Relaxed structures: Ti2SnGeO8

Films of Ti2SnGeO8 were cut with (001) or (010) faces. Each has the bulk's composition, and bare surfaces. Indices refer to the conventional cell of the ordered crystal (Immm). The in-plane lattice was held at the bulk's, and all atoms relaxed.

The (001) surface of Ti2SnGeO8 (Immm), 9.8 Å film, relaxed in PBEsol:
36
Lattice="5.9682 0 0 0 6.5038 0 0 0 22.098" pbc="T T F"
O 1.492 3.252 6.642
O 4.476 3.252 6.571
O 3.103 1.218 7.59
O 5.85 1.218 7.59
O 3.103 5.286 7.59
O 5.85 5.286 7.59
Ti 3.016 3.252 7.667
Ti 5.936 3.252 7.667
Sn 1.492 0 7.811
Ge 4.476 0 7.953
O 4.476 3.252 9.032
O 1.492 3.252 9.137
O 1.492 0 9.8
O 4.476 0 9.768
Ti 0.027 0 11.049
Ti 2.957 0 11.049
O 0.088 1.925 11.049
O 2.896 1.925 11.049
Ge 1.492 3.252 11.049
Sn 4.476 3.252 11.049
O 0.088 4.579 11.049
O 2.896 4.579 11.049
O 1.492 0 12.298
O 4.476 0 12.33
O 1.492 3.252 12.961
O 4.476 3.252 13.066
Ge 4.476 0 14.145
Sn 1.492 0 14.287
Ti 3.016 3.252 14.431
Ti 5.936 3.252 14.431
O 3.103 1.218 14.508
O 5.85 1.218 14.508
O 3.103 5.286 14.508
O 5.85 5.286 14.508
O 1.492 3.252 15.457
O 4.476 3.252 15.527

The (010) surface of Ti2SnGeO8 (Immm), 9.8 Å film, relaxed in PBEsol:
36
Lattice="6.5415 0 0 0 5.9682 0 0 0 22.0634" pbc="T T F"
O 0 0.138 6.493
O 0 2.846 6.493
Sn 0 4.476 7.61
O 2.097 4.476 7.601
O 4.444 4.476 7.601
Ge 0 1.492 7.663
O 2.059 1.492 7.73
O 4.482 1.492 7.73
Ti 3.271 0.006 7.907
Ti 3.271 2.978 7.907
O 0 0.081 9.079
O 0 2.903 9.079
O 3.271 3.098 9.753
O 3.271 5.854 9.753
O 1.267 1.492 11.032
Sn 3.271 1.492 11.032
O 5.275 1.492 11.032
Ti 0 2.99 11.032
O 1.331 4.476 11.032
Ge 3.271 4.476 11.032
O 5.211 4.476 11.032
Ti 0 5.962 11.032
O 3.271 3.098 12.311
O 3.271 5.854 12.311
O 0 0.081 12.985
O 0 2.903 12.985
Ti 3.271 0.006 14.156
Ti 3.271 2.978 14.156
O 2.059 1.492 14.334
O 4.482 1.492 14.334
Ge 0 1.492 14.4
Sn 0 4.476 14.453
O 2.097 4.476 14.462
O 4.444 4.476 14.462
O 0 0.138 15.571
O 0 2.846 15.571
